Magnetic moments of Ba2Sr2Co3F14 (P-62m)

The starting structure is that of Sr4Zn3F14 (P-62m), with Zn replaced by Co, and the Sr on one of its sites replaced by Ba.

Method
VASP relaxed the atoms and the lattice in PBE+U, with PBE PAW potentials (F, Co, Sr_sv, Ba_sv_GW), a 520 eV cutoff, Gaussian smearing of 0.05 eV, U = 3.32 eV on Co d and 4×4×3 k-points along the computed cell's own vectors. r2SCAN was run once at that geometry, with no U, from the same starting spins. The spins are collinear and spin–orbit coupling is left out, so no moment has an orbital part. An atom's moment is the part within a sphere round it, so the atoms' moments needn't add up to the cell's. In a test, such moments on V to Ni lay typically 0.2 to 0.4 μB from measured ordered moments. In a test, a search of spin orders like the one below ended with antiparallel spins for three in four known antiferromagnets, and with parallel ones for seven in eight ferromagnets.

Computing times, on virtual CPUs of a shared Intel Xeon server
Method | k-points | Work | Runs | Total CPU time
PBE+U (VASP) | 4×4×3 | 1 cell of 21 atoms, relaxed | 5 | 12 h
r2SCAN (VASP) | 4×4×3 | 1 cell of 21 atoms, fixed geometry | 1 | 2.1 h
A total includes any relaxation, mostly from another method's geometry, and further runs for band edges, spin states, other properties or references, whose cells and meshes can differ.

The PBE+U formation energy is against the pure elements, each relaxed by the same method but with no U on Co. It includes the fitted corrections of Wang et al. (2021) that the Materials Project uses: −0.462 eV for each F and −1.638 eV for each Co. In a test on known compounds, such values lay typically 0.05 eV per atom from measured enthalpies, and over 0.18 in one case of ten. It doesn't show whether the crystal is stable against other compounds.

Structure
The crystal is hexagonal (P-62m). Its 21-atom cell in JSON:
{"lattice_angstrom": [[7.1111, 0.0, 0.0], [-3.5555, 6.1584, 0.0], [0.0, 0.0, 7.2161]], "species": ["F", "F", "F", "F", "F", "F", "F", "F", "F", "F", "F", "F", "F", "F", "Co", "Co", "Co", "Sr", "Sr", "Ba", "Ba"], "fractional": [[0.2369, 0.0, 0.0], [0.0, 0.6088, 0.7424], [0.3912, 0.3912, 0.7424], [0.6667, 0.3333, 0.0], [0.3333, 0.6667, 0.0], [0.6088, 0.0, 0.7424], [0.7631, 0.7631, 0.0], [0.7484, 0.7484, 0.5], [0.0, 0.2516, 0.5], [0.2516, 0.0, 0.5], [0.6088, 0.0, 0.2576], [0.0, 0.6088, 0.2576], [0.3912, 0.3912, 0.2576], [0.0, 0.2369, 0.0], [0.5149, 0.0, 0.0], [0.4851, 0.4851, 0.0], [0.0, 0.5149, 0.0], [0.0, 0.0, 0.2581], [0.0, 0.0, 0.7419], [0.3333, 0.6667, 0.5], [0.6667, 0.3333, 0.5]]}

Spin moments in μB, in the same order of atoms:
PBE+U: 0.04 −0.04 0.04 0.02 0.02 0.04 0.04 0.00 0.00 0.00 0.04 −0.04 0.04 −0.04 2.77 2.77 −2.77 0.00 0.00 0.00 0.00
r2SCAN: 0.06 −0.05 0.05 0.02 0.02 0.05 0.06 0.00 0.00 0.00 0.05 −0.05 0.05 −0.05 2.73 2.73 −2.73 0.00 0.00 0.00 0.00

Results
Property | Method and value
Net spin moment of the 21-atom cell | PBE+U gives 3.00 μB, r2SCAN gives 3.00 μB
Formation energy | PBE+U gives −3.399 eV/atom
Volume | PBE+U gives 15.05 Å³ per atom

In PBE+U the state given has antiparallel spins that don't cancel, and a gap at the computed k-points. Its spins started with sizes of 4 μB on Co. The crystal was first relaxed from a start with parallel spins, and one other pattern of signs was then tried at that geometry. That lay 3 meV per atom of Co below the first state, so it was relaxed in its turn and is the one given. The first had parallel spins, with a net moment of 9.00 μB for this cell. So small a difference leaves the true order open. The relaxation kept the symmetry of the atoms and their starting spins. Any distortions of under 0.02 Å were then averaged out.